Relaxed structures: NaAgYInI6

Biaxial strain was applied to NaAgYInI6 in the (0001) plane. Positive strain is tensile. Indices refer to the conventional cell of the ordered crystal (R3). The atoms and the rest of the lattice relaxed, so that the only stress is the imposed one.

NaAgYInI6 (R3), relaxed in HSE06:
{"group": "R3", "cell": {"a": 7.923, "c": 22.426}, "sites": [["Ag", "3a", 0, 0, 0.0036], ["I", "9b", 0.0027, 0.3494, 0.4132], ["I", "9b", 0.0107, 0.6236, 0.2578], ["In", "3a", 0, 0, 0.188], ["Na", "3a", 0, 0, 0.4883], ["Y", "3a", 0, 0, 0.6742]]}

NaAgYInI6 (R3), -2% biaxial strain in the (0001) plane, relaxed in HSE06:
{"group": "R3", "cell": {"a": 7.764, "c": 22.938}, "sites": [["Ag", "3a", 0, 0, 0.9941], ["I", "9b", 0.0102, 0.3371, 0.9213], ["I", "9b", 0.047, 0.7065, 0.075], ["In", "3a", 0, 0, 0.8153], ["Na", "3a", 0, 0, 0.508], ["Y", "3a", 0, 0, 0.3268]]}

NaAgYInI6 (R3), -2% biaxial strain in the (0001) plane, relaxed in PBEsol:
{"group": "R3", "cell": {"a": 7.567, "c": 22.585}, "sites": [["Ag", "3a", 0, 0, 0.9927], ["I", "9b", 0.0003, 0.338, 0.5881], ["I", "9b", 0.0003, 0.6292, 0.7416], ["In", "3a", 0, 0, 0.8184], ["Na", "3a", 0, 0, 0.505], ["Y", "3a", 0, 0, 0.3275]]}

NaAgYInI6 (R3), -2% biaxial strain in the (0001) plane, relaxed in r2SCAN:
{"group": "R3", "cell": {"a": 7.708, "c": 22.883}, "sites": [["Ag", "3a", 0, 0, 0.9929], ["I", "9b", 0.006, 0.3368, 0.9212], ["I", "9b", 0.0414, 0.7043, 0.0753], ["In", "3a", 0, 0, 0.8169], ["Na", "3a", 0, 0, 0.5063], ["Y", "3a", 0, 0, 0.3272]]}

NaAgYInI6 (R3), -1% biaxial strain in the (0001) plane, relaxed in HSE06:
{"group": "R3", "cell": {"a": 7.844, "c": 22.676}, "sites": [["Ag", "3a", 0, 0, 0.9951], ["I", "9b", 0.0132, 0.3365, 0.9207], ["I", "9b", 0.0506, 0.7084, 0.0753], ["In", "3a", 0, 0, 0.8135], ["Na", "3a", 0, 0, 0.5099], ["Y", "3a", 0, 0, 0.3263]]}

NaAgYInI6 (R3), -1% biaxial strain in the (0001) plane, relaxed in PBEsol:
{"group": "R3", "cell": {"a": 7.644, "c": 22.303}, "sites": [["Ag", "3a", 0, 0, 0.0066], ["I", "9b", 0.001, 0.6254, 0.2578], ["I", "9b", 0.0094, 0.3344, 0.7459], ["In", "3a", 0, 0, 0.1837], ["Na", "3a", 0, 0, 0.4928], ["Y", "3a", 0, 0, 0.6729]]}

NaAgYInI6 (R3), -1% biaxial strain in the (0001) plane, relaxed in r2SCAN:
{"group": "R3", "cell": {"a": 7.787, "c": 22.615}, "sites": [["Ag", "3a", 0, 0, 0.9936], ["I", "9b", 0.0089, 0.3362, 0.9206], ["I", "9b", 0.0458, 0.7073, 0.0757], ["In", "3a", 0, 0, 0.815], ["Na", "3a", 0, 0, 0.5082], ["Y", "3a", 0, 0, 0.3268]]}

NaAgYInI6 (R3), +1% biaxial strain in the (0001) plane, relaxed in HSE06:
{"group": "R3", "cell": {"a": 8.002, "c": 22.181}, "sites": [["Ag", "3a", 0, 0, 0.0018], ["I", "9b", 0.0022, 0.352, 0.4138], ["I", "9b", 0.0127, 0.6231, 0.2577], ["In", "3a", 0, 0, 0.1894], ["Na", "3a", 0, 0, 0.4866], ["Y", "3a", 0, 0, 0.6749]]}

NaAgYInI6 (R3), +1% biaxial strain in the (0001) plane, relaxed in PBEsol:
{"group": "R3", "cell": {"a": 7.798, "c": 21.736}, "sites": [["Ag", "3a", 0, 0, 0.0044], ["I", "9b", 0.0043, 0.6205, 0.2568], ["I", "9b", 0.0187, 0.3362, 0.7475], ["In", "3a", 0, 0, 0.1879], ["Na", "3a", 0, 0, 0.4882], ["Y", "3a", 0, 0, 0.6738]]}

NaAgYInI6 (R3), +1% biaxial strain in the (0001) plane, relaxed in r2SCAN:
{"group": "R3", "cell": {"a": 7.944, "c": 22.094}, "sites": [["Ag", "3a", 0, 0, 0.0043], ["I", "9b", 0.0016, 0.348, 0.4139], ["I", "9b", 0.0083, 0.6222, 0.2569], ["In", "3a", 0, 0, 0.1885], ["Na", "3a", 0, 0, 0.488], ["Y", "3a", 0, 0, 0.6741]]}

NaAgYInI6 (R3), +2% biaxial strain in the (0001) plane, relaxed in HSE06:
{"group": "R3", "cell": {"a": 8.081, "c": 21.945}, "sites": [["Ag", "3a", 0, 0, 0.9988], ["I", "9b", 0.0019, 0.3541, 0.4145], ["I", "9b", 0.0151, 0.6233, 0.2578], ["In", "3a", 0, 0, 0.1904], ["Na", "3a", 0, 0, 0.485], ["Y", "3a", 0, 0, 0.676]]}

NaAgYInI6 (R3), +2% biaxial strain in the (0001) plane, relaxed in PBEsol:
{"group": "R3", "cell": {"a": 7.875, "c": 21.458}, "sites": [["Ag", "3a", 0, 0, 0.003], ["I", "9b", 0.0062, 0.6193, 0.2564], ["I", "9b", 0.0228, 0.3371, 0.7482], ["In", "3a", 0, 0, 0.1898], ["Na", "3a", 0, 0, 0.486], ["Y", "3a", 0, 0, 0.6745]]}

NaAgYInI6 (R3), +2% biaxial strain in the (0001) plane, relaxed in r2SCAN:
{"group": "R3", "cell": {"a": 8.023, "c": 21.842}, "sites": [["Ag", "3a", 0, 0, 0.0028], ["I", "9b", 0.0011, 0.3507, 0.4145], ["I", "9b", 0.0102, 0.6214, 0.2566], ["In", "3a", 0, 0, 0.1901], ["Na", "3a", 0, 0, 0.4861], ["Y", "3a", 0, 0, 0.6747]]}

NaAgYInI6 (R3), +2% biaxial strain in the (0001) plane, other dimensions held, relaxed in HSE06:
{"group": "R3", "cell": {"a": 8.081, "c": 22.431}, "sites": [["Ag", "3a", 0, 0, 0.9999], ["I", "9b", 0.0023, 0.3552, 0.4134], ["I", "9b", 0.0156, 0.625, 0.2588], ["In", "3a", 0, 0, 0.1895], ["Na", "3a", 0, 0, 0.4859], ["Y", "3a", 0, 0, 0.6754]]}

NaAgYInI6 (R3), +2% biaxial strain in the (0001) plane, other dimensions held, relaxed in PBEsol:
{"group": "R3", "cell": {"a": 7.875, "c": 22.019}, "sites": [["Ag", "3a", 0, 0, 0.0027], ["I", "9b", 0.0073, 0.6226, 0.258], ["I", "9b", 0.023, 0.3371, 0.7469], ["In", "3a", 0, 0, 0.1879], ["Na", "3a", 0, 0, 0.4875], ["Y", "3a", 0, 0, 0.6743]]}

NaAgYInI6 (R3), +2% biaxial strain in the (0001) plane, other dimensions held, relaxed in r2SCAN:
{"group": "R3", "cell": {"a": 8.023, "c": 22.351}, "sites": [["Ag", "3a", 0, 0, 0.0028], ["I", "9b", 0.0015, 0.3514, 0.4135], ["I", "9b", 0.011, 0.6238, 0.2579], ["In", "3a", 0, 0, 0.1887], ["Na", "3a", 0, 0, 0.4872], ["Y", "3a", 0, 0, 0.6745]]}
